Monoclinic Ba2SrSb2AsP3 from first principles

Ba2SrSb2AsP3 was built from Ba2SrIn2As4 (C2/m) by replacing 75% of the As by P in an ordered pattern, then replacing In by Sb.

Method
The geometry is from r2SCAN (our DFT code, 500 eV cutoff) under symmetry constraints. Values from the hybrid HSE06 (our DFT code) and PBEsol (our DFT code) follow a separate relaxation.

Computing times, on virtual CPUs of a shared Intel Xeon server
Method | k-points | One run
r2SCAN (our DFT code) | 8×5×8 | 3.7 min on 2 CPUs
PBEsol (our DFT code) | 8×5×8 | 4.5 min on 1 CPU
MS1 (VASP) | 8×5×8 | not given
HSE06 (our DFT code) | 8×5×8 | 1.9 min on 12 CPUs
One run is the wall time to compute the 9-atom cell from scratch, at fixed geometry with those k-points, plus any analysis of its bands, orbitals and charges, which differs between methods.

The cell's proportions changed by 27% as it relaxed. The formation energy's elemental references include orthorhombic P. HSE06 tends to make a metal's bands too wide and its moments too large, so a GGA is often nearer to measurement. The density of states is a broadened average over interpolated bands, and can be 20% or more from the value at the Fermi level itself.

Structure
The crystal is monoclinic, Cm (No. 8), with a = 16.248 Å, b = 4.666 Å, c = 7.073 Å, β = 98.7°. Its sites are P 2a (0.2162, 0, 0.205), 2a (0.7719, 0, 0.786), 2a (0.4999, 0, 0.359); As 2a (0.4858, 0, 0.686); Sr 2a (0.0158, 0, 0.045); Sb 2a (0.3446, 0, 0.865), 2a (0.6781, 0, 0.055); Ba 2a (0.1299, 0, 0.588), 2a (0.8578, 0, 0.411).

Properties
Method | Formation energy (eV/atom) | Volume per atom (Å³) | Density of states at E_F (states/eV per atom)
r2SCAN | −0.772 | 29.45 | 0.13
HSE06 | −0.703 | 29.17 | 0.10
PBEsol | −0.669 | 27.47 | 0.23

It has no band gap in r2SCAN, and the states at the Fermi level are mainly Sb p and P p. It has none in HSE06 either. The machine-learned potential SevenNet-0 has no result, as it relaxes the crystal to another structure.